Crystal record: RuRh3Co5 (Fmm2)

This crystal was modelled from Rh4Ni5 (I4/mmm) by replacing Ni by Co, then replacing 25% of the Rh by Ru in an ordered pattern.

How was it computed?
Structure relaxed by r2SCAN in the program VASP. Relaxed separately: PBEsol (VASP).

Computing times, on virtual CPUs of a shared Intel Xeon server
Method | k-points | One run
r2SCAN (VASP) | 9×9×9 | 13 min on 16 CPUs
PBEsol (VASP) | 9×9×9 | 1.9 min on 16 CPUs
One run is the wall time to compute the 9-atom cell from scratch, at fixed geometry with those k-points, plus any analysis of its bands, orbitals and charges, which differs between methods.

r2SCAN tends to overstate a metal's moments. The density of states is a broadened average over interpolated bands, and can be 20% or more from the value at the Fermi level itself. The spins were started parallel, and another order may lie lower.

What does the calculation predict?
Formation energy (eV/atom): r2SCAN gives 0.079, PBEsol gives 0.102
Spin moment per atom (μB): r2SCAN gives 1.50, PBEsol gives 0.77
Volume per atom (Å³): r2SCAN gives 12.53, PBEsol gives 11.80
Density of states within 0.4 eV of E_F (states/eV per atom): r2SCAN gives 1.04, PBEsol gives 1.50

It has no band gap in r2SCAN, and the states at the Fermi level are mainly Co d and Rh d. The machine-learned potential SevenNet-l3i5 has no result, as it relaxes the crystal to another structure.

What is known of its stability?
In r2SCAN it is unstable against its elements.

Where are the atoms?
data_RuRh3Co5
_symmetry_space_group_name_H-M 'Fmm2'
_symmetry_Int_Tables_number 42
_cell_length_a 3.61
_cell_length_b 11.164
_cell_length_c 11.192
_cell_angle_alpha 90
_cell_angle_beta 90
_cell_angle_gamma 90
loop_
_atom_site_label
_atom_site_fract_x
_atom_site_fract_y
_atom_site_fract_z
Co1 0 0 0
Co2 0 0.3294 0.3305
Co3 0 0.1711 0.17
Ru1 0 0 0.6671
Rh1 0 0 0.3318
Rh2 0 0.3342 0.0001